Fe3Al3Se4O4 (R3m)

This crystal was derived from Fe3Al3S4O4 (R3m; itself made from Fe3O4 by substitution) by replacing S by Se.

PBE: plane-wave DFT (GPAW), gave the structure
PET-OMat-S: machine-learned potential, relaxed for itself

Computing times, on virtual CPUs of a shared server
Method | k-points | One run
PBE (GPAW) | 6×6×6 | 6.1 min on 8 CPUs
PET-OMat-S | n/a | under 1 s on 1 CPU
One run is the wall time to compute the 14-atom cell from scratch, at fixed geometry with those k-points, plus any analysis of its bands, orbitals and charges, which differs between methods.

A machine-learned potential finds that this structure, once disturbed, distorts and gains at least 216 meV per atom. The density of states is a broadened average over interpolated bands, and can be 20% or more from the value at the Fermi level itself. The spins were started parallel, and another order may lie lower.

The crystal is trigonal (R3m). Its primitive cell in extended XYZ format, in Å:
14
Lattice="3.1711 1.8308 5.822 -3.1711 1.8308 5.822 0 -3.6616 5.822" pbc="T T T"
O 1.641 -0.947 8.215
O 0 0 1.981
O 0 1.895 8.215
O -1.641 -0.947 8.215
Al 0 0 8.366
Al 0 0 14.981
Al 0 0 3.715
Se 0 -1.865 5.226
Se 0 0 10.828
Se 1.615 0.932 5.226
Se -1.615 0.932 5.226
Fe 0 1.568 12.567
Fe -1.358 -0.784 12.567
Fe 1.358 -0.784 12.567

At 0 K, PET-OMat-S finds it unstable, with imaginary vibration at the zone centre (down to 121i cm⁻¹).

Property | Method and value
Formation energy (eV/atom) | PBE gives −0.944
Spin moment per atom (μB) | PBE gives 0.66
Volume per atom (Å³) | PBE gives 14.49, PET-OMat-S gives 15.48
Density of states within 0.4 eV of E_F (states/eV per atom) | PBE gives 0.39

It has no band gap in PBE, and the states at the Fermi level are mainly Fe d.